Computed properties of Ba4Mg2AgAuSn4 (Imm2)

This crystal was modelled from Ba2MgAuSn2 (P-6m2) by replacing 50% of the Au by Cu in an ordered pattern, then replacing Cu by Ag.

Structure relaxed by r2SCAN in a DFT program. Relaxed separately: the hybrid HSE06, PBEsol and the machine-learned potential PET-OMat-S.

Computing times, on virtual CPUs of a shared AMD EPYC server
Method | k-points | One run
r2SCAN | 6×6×6 | 2.3 min on 2 CPUs
PBEsol | 6×6×6 | 3.5 min on 1 CPU
HSE06 | 6×6×6 | 82 s on 16 CPUs
HSE12s | 6×6×6 | 77 s on 16 CPUs
PET-OMat-S | n/a | under 1 s on 1 CPU
One run is the wall time to compute the 12-atom cell from scratch, at fixed geometry with those k-points, plus any analysis of its bands, orbitals and charges, which differs between methods.

HSE06 tends to make a metal's bands too wide and its moments too large, so a GGA is often nearer to measurement. The density of states is a broadened average over interpolated bands, and can be 20% or more from the value at the Fermi level itself.

Property | r2SCAN | HSE06 | PBEsol | PET-OMat-S
Formation energy (eV/atom) | −0.635 | −0.592 | −0.566 | −0.547
Volume per atom (Å³) | 33.83 | 33.80 | 31.82 | 34.29
Bulk modulus (GPa) | n/a | n/a | 34 | 30
Density of states within 0.4 eV of E_F (states/eV per atom) | 0.74 | 0.67 | 0.76 | n/a
Shear modulus (GPa) | n/a | n/a | 18 | 16
Debye temperature from elasticity (K) | n/a | n/a | 180 | 171
Highest phonon at Γ (cm⁻¹) | 256 | n/a | 255 | 248

It has no band gap in r2SCAN, and the states at the Fermi level are mainly Sn p. It has none in HSE06 or HSE12s either.

At 0 K, r2SCAN finds no imaginary vibration at the zone centre.

data_Ba4Mg2AgAuSn4
_symmetry_space_group_name_H-M 'Imm2'
_symmetry_Int_Tables_number 44
_cell_length_a 4.856
_cell_length_b 19.772
_cell_length_c 8.457
_cell_angle_alpha 90
_cell_angle_beta 90
_cell_angle_gamma 90
loop_
_atom_site_label
_atom_site_fract_x
_atom_site_fract_y
_atom_site_fract_z
Mg1 0 0.2516 0.6659
Sn1 0.5 0 0.1641
Sn2 0 0 0.6692
Sn3 0 0.2482 0.334
Ba1 0 0.3807 0.0032
Ba2 0 0.1191 0.9964
Ag1 0 0 0.3332
Au1 0 0.5 0.3345